Relaxed structures: Mg3Zn3S5Se

In Mg3Zn3S5Se, every Zn atom was replaced by Cu, Cd or Hg. Each began in the structure of Mg3Zn3S5Se, and the atoms and the lattice relaxed within its symmetry.

Mg3Zn3S5Se (P3m1), relaxed in r2SCAN (our DFT code):
{"group": "P3m1", "cell": {"a": 3.937, "c": 19.356}, "sites": [["Mg", "1a", 0, 0, 0.3295], ["Mg", "1b", "1/3", "2/3", 0.83], ["Mg", "1c", "2/3", "1/3", 0.001], ["S", "1a", 0, 0, 0.7868], ["S", "1b", "1/3", "2/3", 0.2864], ["S", "1b", "1/3", "2/3", 0.9567], ["S", "1c", "2/3", "1/3", 0.1279], ["S", "1c", "2/3", "1/3", 0.629], ["Se", "1a", 0, 0, 0.4627], ["Zn", "1a", 0, 0, 0.6659], ["Zn", "1b", "1/3", "2/3", 0.1656], ["Zn", "1c", "2/3", "1/3", 0.5085]]}

Mg3Zn3S5Se (P3m1), relaxed in PBEsol+U (VASP):
{"group": "P3m1", "cell": {"a": 3.902, "c": 19.233}, "sites": [["Mg", "1a", 0, 0, 0.3302], ["Mg", "1b", "1/3", "2/3", 0.8292], ["Mg", "1c", "2/3", "1/3", 0.002], ["S", "1a", 0, 0, 0.7844], ["S", "1b", "1/3", "2/3", 0.2856], ["S", "1b", "1/3", "2/3", 0.9563], ["S", "1c", "2/3", "1/3", 0.1294], ["S", "1c", "2/3", "1/3", 0.6288], ["Se", "1a", 0, 0, 0.4639], ["Zn", "1a", 0, 0, 0.6648], ["Zn", "1b", "1/3", "2/3", 0.166], ["Zn", "1c", "2/3", "1/3", 0.5092]]}

Mg3Cu3S5Se (P3m1), relaxed in PBEsol (our DFT code):
{"group": "P3m1", "cell": {"a": 3.821, "c": 19.101}, "sites": [["Cu", "1a", 0, 0, 0.6623], ["Cu", "1b", "1/3", "2/3", 0.1642], ["Cu", "1c", "2/3", "1/3", 0.511], ["Mg", "1a", 0, 0, 0.3303], ["Mg", "1b", "1/3", "2/3", 0.8282], ["Mg", "1c", "2/3", "1/3", 0.0055], ["S", "1a", 0, 0, 0.7796], ["S", "1b", "1/3", "2/3", 0.2846], ["S", "1b", "1/3", "2/3", 0.9557], ["S", "1c", "2/3", "1/3", 0.1341], ["S", "1c", "2/3", "1/3", 0.6269], ["Se", "1a", 0, 0, 0.4676]]}

Mg3Cd3S5Se (P3m1), relaxed in r2SCAN (our DFT code):
{"group": "P3m1", "cell": {"a": 4.11, "c": 20.174}, "sites": [["Cd", "1a", 0, 0, 0.6748], ["Cd", "1b", "1/3", "2/3", 0.1621], ["Cd", "1c", "2/3", "1/3", 0.5052], ["Mg", "1a", 0, 0, 0.3244], ["Mg", "1b", "1/3", "2/3", 0.8376], ["Mg", "1c", "2/3", "1/3", 0.9965], ["S", "1a", 0, 0, 0.8012], ["S", "1b", "1/3", "2/3", 0.2884], ["S", "1b", "1/3", "2/3", 0.9592], ["S", "1c", "2/3", "1/3", 0.1178], ["S", "1c", "2/3", "1/3", 0.6308], ["Se", "1a", 0, 0, 0.452]]}

Mg3Cd3S5Se (P3m1), relaxed in PBEsol (our DFT code):
{"group": "P3m1", "cell": {"a": 4.091, "c": 20.023}, "sites": [["Cd", "1a", 0, 0, 0.6741], ["Cd", "1b", "1/3", "2/3", 0.1622], ["Cd", "1c", "2/3", "1/3", 0.5056], ["Mg", "1a", 0, 0, 0.3244], ["Mg", "1b", "1/3", "2/3", 0.8368], ["Mg", "1c", "2/3", "1/3", 0.9966], ["S", "1a", 0, 0, 0.8002], ["S", "1b", "1/3", "2/3", 0.2883], ["S", "1b", "1/3", "2/3", 0.9592], ["S", "1c", "2/3", "1/3", 0.1188], ["S", "1c", "2/3", "1/3", 0.631], ["Se", "1a", 0, 0, 0.4529]]}

Mg3Hg3S5Se (P3m1), relaxed in r2SCAN (our DFT code):
{"group": "P3m1", "cell": {"a": 4.127, "c": 20.251}, "sites": [["Hg", "1a", 0, 0, 0.6762], ["Hg", "1b", "1/3", "2/3", 0.1626], ["Hg", "1c", "2/3", "1/3", 0.5055], ["Mg", "1a", 0, 0, 0.3231], ["Mg", "1b", "1/3", "2/3", 0.8377], ["Mg", "1c", "2/3", "1/3", 0.9955], ["S", "1a", 0, 0, 0.803], ["S", "1b", "1/3", "2/3", 0.2892], ["S", "1b", "1/3", "2/3", 0.959], ["S", "1c", "2/3", "1/3", 0.1167], ["S", "1c", "2/3", "1/3", 0.6308], ["Se", "1a", 0, 0, 0.4506]]}

Mg3Hg3S5Se (P3m1), relaxed in PBEsol (our DFT code):
{"group": "P3m1", "cell": {"a": 4.113, "c": 20.071}, "sites": [["Hg", "1a", 0, 0, 0.6754], ["Hg", "1b", "1/3", "2/3", 0.1624], ["Hg", "1c", "2/3", "1/3", 0.5056], ["Mg", "1a", 0, 0, 0.323], ["Mg", "1b", "1/3", "2/3", 0.8369], ["Mg", "1c", "2/3", "1/3", 0.9957], ["S", "1a", 0, 0, 0.8022], ["S", "1b", "1/3", "2/3", 0.2891], ["S", "1b", "1/3", "2/3", 0.9592], ["S", "1c", "2/3", "1/3", 0.118], ["S", "1c", "2/3", "1/3", 0.631], ["Se", "1a", 0, 0, 0.4516]]}

Mg3Hg3S5Se (P3m1), relaxed in PBEsol+U (VASP):
{"group": "P3m1", "cell": {"a": 4.117, "c": 20.086}, "sites": [["Hg", "1a", 0, 0, 0.6757], ["Hg", "1b", "1/3", "2/3", 0.1624], ["Hg", "1c", "2/3", "1/3", 0.5054], ["Mg", "1a", 0, 0, 0.3228], ["Mg", "1b", "1/3", "2/3", 0.8371], ["Mg", "1c", "2/3", "1/3", 0.9955], ["S", "1a", 0, 0, 0.8027], ["S", "1b", "1/3", "2/3", 0.2892], ["S", "1b", "1/3", "2/3", 0.9592], ["S", "1c", "2/3", "1/3", 0.1176], ["S", "1c", "2/3", "1/3", 0.6311], ["Se", "1a", 0, 0, 0.4513]]}

Mg3Cd3S5Se (P3m1), held on the lattice of Mg3Zn3S5Se, relaxed in r2SCAN (our DFT code):
{"group": "P3m1", "cell": {"a": 3.937, "c": 19.357}, "sites": [["Cd", "1a", 0, 0, 0.6767], ["Cd", "1b", "1/3", "2/3", 0.1624], ["Cd", "1c", "2/3", "1/3", 0.5058], ["Mg", "1a", 0, 0, 0.323], ["Mg", "1b", "1/3", "2/3", 0.838], ["Mg", "1c", "2/3", "1/3", 0.9953], ["S", "1a", 0, 0, 0.8032], ["S", "1b", "1/3", "2/3", 0.2889], ["S", "1b", "1/3", "2/3", 0.9595], ["S", "1c", "2/3", "1/3", 0.1165], ["S", "1c", "2/3", "1/3", 0.6312], ["Se", "1a", 0, 0, 0.4497]]}

Mg3Cd3S5Se (P3m1), held on the lattice of Mg3Zn3S5Se, relaxed in PBEsol (our DFT code):
{"group": "P3m1", "cell": {"a": 3.919, "c": 19.302}, "sites": [["Cd", "1a", 0, 0, 0.6762], ["Cd", "1b", "1/3", "2/3", 0.1626], ["Cd", "1c", "2/3", "1/3", 0.5062], ["Mg", "1a", 0, 0, 0.3232], ["Mg", "1b", "1/3", "2/3", 0.8375], ["Mg", "1c", "2/3", "1/3", 0.9956], ["S", "1a", 0, 0, 0.8022], ["S", "1b", "1/3", "2/3", 0.2886], ["S", "1b", "1/3", "2/3", 0.9593], ["S", "1c", "2/3", "1/3", 0.1172], ["S", "1c", "2/3", "1/3", 0.6311], ["Se", "1a", 0, 0, 0.4503]]}
